Relaxed structures: InGa3O6

In InGa3O6, every In atom was replaced by Al, Sc or Lu. Each began in the structure of InGa3O6, and the atoms and the lattice relaxed within its symmetry.

ScGa3O6 (Cm), relaxed in PBE (VASP):
{"group": "Cm", "cell": {"a": 11.345, "b": 3.107, "c": 6.541, "beta": 106.11}, "sites": [["Ga", "2a", 0.12, 0, 0.8243], ["Ga", "2a", 0.1517, 0.5, 0.3508], ["Ga", "2a", 0.3465, 0, 0.675], ["O", "2a", 0.0231, 0.5, 0.7809], ["O", "2a", 0.1567, 0, 0.5432], ["O", "2a", 0.206, 0, 0.1249], ["O", "2a", 0.3104, 0.5, 0.8483], ["O", "2a", 0.3333, 0.5, 0.467], ["O", "2a", 0.4847, 0, 0.2148], ["Sc", "2a", 0.3678, 0.5, 0.1708]]}
